Relaxed structures: MgZn4O5

In MgZn4O5, one Zn atom in 12 (site 3 of 4) was replaced by Al or Ga. All runs used one cell of 30 atoms, in which the atoms and the lattice relaxed.

Al substituting for Zn (site 3 of 4) in MgZn4O5 (Cm), 1 in 12, relaxed in PBE (Quantum ESPRESSO):
30
Lattice="5.4164 -4.9102 -0.0094 5.4164 4.9102 -0.0094 -3.9513 0 6.9429" pbc="T T T"
O 7.454 -1.637 0.157
O 1.927 -0.006 0.323
O 7.344 1.643 0.314
Zn 2.476 -1.637 1.374
Zn 7.884 0.023 1.365
Zn 2.468 1.613 1.374
O 4.427 -4.904 1.731
O 4.463 -1.637 1.696
O 4.427 1.631 1.731
Zn 4.92 -3.266 2.764
Zn 4.92 -0.007 2.764
Zn 4.91 3.273 2.787
O 1.481 -1.637 3.116
O 6.905 0.003 3.109
O 1.489 1.633 3.118
Zn 1.951 3.273 4.149
Zn 1.958 -3.263 4.16
Zn 1.958 -0.011 4.16
O 3.909 3.273 4.53
O 3.99 -3.119 4.598
O 3.99 -0.154 4.598
Al 4.428 -1.637 5.541
Zn -0.976 0.002 5.564
Zn 4.44 1.635 5.554
O 0.99 -3.282 5.909
O 0.99 0.009 5.909
O 0.786 3.273 5.906
Mg 1.476 -1.637 6.903
Mg 6.856 -0.002 6.923
Mg 1.439 1.639 6.933

Ga substituting for Zn (site 3 of 4) in MgZn4O5 (Cm), 1 in 12, relaxed in PBE (Quantum ESPRESSO):
30
Lattice="5.4326 -4.9256 -0.0093 5.4326 4.9256 -0.0093 -3.9629 0 6.9657" pbc="T T T"
Mg 5.426 -4.918 -0.008
Mg 5.426 1.634 -0.008
O 7.439 -1.642 0.24
O 1.947 -0.006 0.333
O 7.38 1.648 0.324
Zn 2.477 -1.642 1.389
Zn 7.913 0.03 1.384
Zn 2.481 1.612 1.394
O 4.446 -4.924 1.725
O 4.464 -1.642 1.708
O 4.446 1.64 1.725
Zn 4.935 -3.281 2.756
Zn 4.935 -0.003 2.756
Zn 4.923 3.284 2.784
O 1.478 -1.642 3.13
O 6.916 0.001 3.12
O 1.484 1.641 3.129
Zn 1.941 -3.279 4.172
Zn 1.941 -0.005 4.172
Zn 1.971 3.284 4.152
O 3.931 3.284 4.533
O 3.973 -3.204 4.568
O 3.973 -0.08 4.568
Ga 4.44 -1.642 5.557
Zn -0.978 -0.014 5.587
Zn 4.455 1.656 5.578
O 0.991 -3.289 5.934
O 0.991 0.005 5.934
O 0.88 3.284 5.928
Mg 1.464 -1.642 6.934
